Crystal record: KPbAs (P63/mmc)

This crystal was modelled from KZnAs (P63/mmc) by replacing Zn by Pb.

Structure relaxed by PBEsol in the program VASP. Relaxed separately: the machine-learned potential PET-OMAD-S.

Computing times, on virtual CPUs of a shared server
Method | k-points | One run
PBEsol (VASP) | 9×9×3 | 73 s on 1 CPU
HSE06 (VASP) | 5×5×2 | 5.8 min on 8 CPUs
PET-OMAD-S | n/a | under 1 s on 1 CPU
One run is the wall time to compute the 6-atom cell from scratch, at fixed geometry with those k-points, plus any analysis of its bands, orbitals and charges, which differs between methods.

The cell's proportions changed by 23% as it relaxed. A machine-learned potential finds that this structure, once disturbed, distorts and gains at least 77 meV per atom. The density of states is a broadened average over interpolated bands, and can be 20% or more from the value at the Fermi level itself. PBEsol: This metal's phonons change too much with the k-mesh or smearing to give.

The crystal is hexagonal (P63/mmc). Its primitive cell in extended XYZ format, in Å:
6
Lattice="4.9281 0 0 -2.4641 4.2679 0 0 0 9.6457" pbc="T T T"
K 0 0 0
K 0 0 4.823
Pb 0 2.845 7.234
Pb 2.464 1.423 2.411
As 0 2.845 2.411
As 2.464 1.423 7.234

Property | Method and value
Formation energy (eV/atom) | PBEsol gives −0.140, PET-OMAD-S gives −0.121
Volume per atom (Å³) | PBEsol gives 33.81, PET-OMAD-S gives 34.86
Density of states at E_F (states/eV per atom) | PBEsol gives 0.56

It has no band gap in PBEsol, and the states at the Fermi level are mainly Pb p and As p.

At 0 K, PBEsol finds it unstable against strain.